Orthorhombic NaAgIn2Se4 from first principles

This crystal was modelled from NaAgIn2Te4 (I-4) by replacing Te by Se, then rearranging the Na and In atoms into a pattern of space group Aem2.

Method
The geometry is from PBEsol (VASP, 450 eV cutoff) under symmetry constraints. Single-point runs followed with the hybrid HSE06 (VASP). Values from the machine-learned potential PET-MAD-S 1.6 follow a separate relaxation.

Computing times, on virtual CPUs of a shared AMD EPYC server
Method | k-points | One run
PBEsol (VASP) | 4×4×3 | 3.4 min on 4 CPUs
r2SCAN (VASP) | 4×4×3 | 6.6 min on 4 CPUs
MS0 (VASP) | 4×4×3 | 5.1 min on 4 CPUs
r2SCANh (VASP) | 2×2×2 | 4 min on 16 CPUs
HSE06 (VASP) | 2×2×2 | 4.5 min on 16 CPUs
PET-MAD-S 1.6 | n/a | 1 s on 1 CPU
One run is the wall time to compute the 16-atom cell from scratch, at fixed geometry with those k-points, plus any analysis of its bands, orbitals and charges, which differs between methods.

Structure
The crystal is orthorhombic, Aem2 (No. 39), with a = 8.873 Å, b = 8.613 Å, c = 12.118 Å. Its sites are Na 4a (0, 0, 0.4973); In 4b (1/2, 0, 0.0086), 4c (0.255, 1/4, 0.2500); Ag 4c (0.237, 1/4, 0.7516); Se 4c (0.014, 1/4, 0.3573), 4c (0.508, 1/4, 0.3760), 8d (0.737, 0.001, 0.1296). Na has 4 Se at 2.74 to 2.83 Å; In has 4 Se at 2.51 to 2.71 Å; Ag has 4 Se at 2.56 to 2.72 Å.

Properties
Property | PBEsol | HSE06 | PET-MAD-S 1.6
Band gap (eV) | 0.12 | 1.03 | n/a
Formation energy (eV/atom) | −0.519 | n/a | −0.713
Volume per atom (Å³) | 28.94 | n/a | 29.35
Bulk modulus (GPa) | n/a | n/a | 36

The PBEsol gap is so narrow that the bands may be crossed or inverted.

Stability
At 0 K, PET-MAD-S 1.6 finds no imaginary vibration at the zone centre. In PBEsol another ordering, of space group C2, lies 39 meV/atom lower.